Relaxed structures: GeSi2N4

One point defect at a time was put into GeSi2N4: N vacancy (site 3 of 8); Si vacancy (site 3 of 4); F interstitial. The perfect cell has 28 atoms. Its lattice was held, and the atoms relaxed.

A neutral N vacancy (site 3 of 8) in GeSi2N4 (Pm), 28-atom cell, spin-polarized, relaxed in PBEsol (Quantum ESPRESSO):
27
Lattice="0 -5.9345 0 7.7945 0 -0.0167 3.8828 2.9673 6.697" pbc="T T T"
N 5.329 -2.967 0.169
N 5.359 0 0.173
Si 5.31 -4.45 1.127
Si 5.31 -1.484 1.127
Ge 2.245 -4.445 1.581
Ge 2.245 -1.489 1.581
N 1.284 -2.967 2.016
N 1.294 0 1.999
N 3.956 -4.452 2.203
N 6.701 -4.45 2.209
N 3.956 -1.482 2.203
N 6.701 -1.485 2.209
Si 7.507 -2.967 2.734
Si 7.511 0 2.681
Ge 4.225 -1.381 4.059
Ge 4.225 1.381 4.059
N 7.74 0 4.408
N 7.797 -2.967 4.452
N 4.992 -2.967 4.556
N 10.205 -1.466 4.656
N 10.205 1.466 4.656
Si 9.422 -2.967 5.116
Si 9.377 0 5.112
Si 6.415 -2.967 5.499
Si 6.431 0 5.52
N 6.372 -1.467 6.425
N 6.372 1.467 6.425

A neutral Si vacancy (site 3 of 4) in GeSi2N4 (Pm), 28-atom cell, spin-polarized, relaxed in PBEsol (Quantum ESPRESSO):
27
Lattice="0 -5.9345 0 7.7945 0 -0.0167 3.8828 2.9673 6.697" pbc="T T T"
N 5.34 0 0.207
N 5.264 -2.967 0.28
Si 5.338 -4.442 1.129
Si 5.338 -1.493 1.129
Ge 2.264 -4.452 1.56
Ge 2.264 -1.482 1.56
N 1.308 0 1.933
N 1.314 -2.967 1.984
N 3.97 -4.498 2.227
N 6.751 -4.448 2.173
N 6.751 -1.487 2.173
N 3.97 -1.436 2.227
Si 7.551 0 2.639
Si 7.534 -2.967 2.7
Ge 4.094 -1.488 4.073
Ge 4.094 1.488 4.073
N 7.655 0 4.344
N 7.771 -2.967 4.428
N 5.04 -2.967 4.549
N 10.179 -1.591 4.597
N 10.179 1.591 4.597
N 4.945 0 4.682
Si 9.355 -2.967 5.164
Si 6.442 -2.967 5.527
Si 6.451 0 5.555
N 6.463 -1.489 6.442
N 6.463 1.489 6.442

A neutral F interstitial in GeSi2N4 (Pm), 28-atom cell, relaxed in PBEsol (Quantum ESPRESSO):
29
Lattice="0 -5.9345 0 7.7945 0 -0.0167 3.8828 2.9673 6.697" pbc="T T T"
N 5.324 -2.968 0.196
N 5.324 -0.038 0.196
Si 5.339 -4.47 1.109
Si 5.304 -1.503 1.194
Ge 2.171 -4.47 1.46
Ge 2.271 -1.503 1.631
N 1.299 -2.99 2.017
N 1.299 -0.016 2.017
N 3.91 -4.47 2.149
N 6.683 -4.47 2.233
N 6.73 -1.503 2.212
N 3.968 -1.503 2.343
Si 7.51 -2.993 2.714
Si 7.51 -0.013 2.714
Ge 4.129 1.464 3.973
N 7.782 -3.031 4.432
Ge 4.087 -1.503 4.415
N 7.782 0.025 4.432
N 5.065 -3.024 4.498
N 10.041 -1.503 4.54
N 5.064 0.018 4.498
N 10.215 1.464 4.69
Si 9.364 -2.999 5.135
Si 9.364 -0.007 5.135
Si 6.45 -3.012 5.523
Si 6.45 0.006 5.523
F 3.943 -1.504 6.366
N 6.537 -1.503 6.387
N 6.454 1.464 6.483
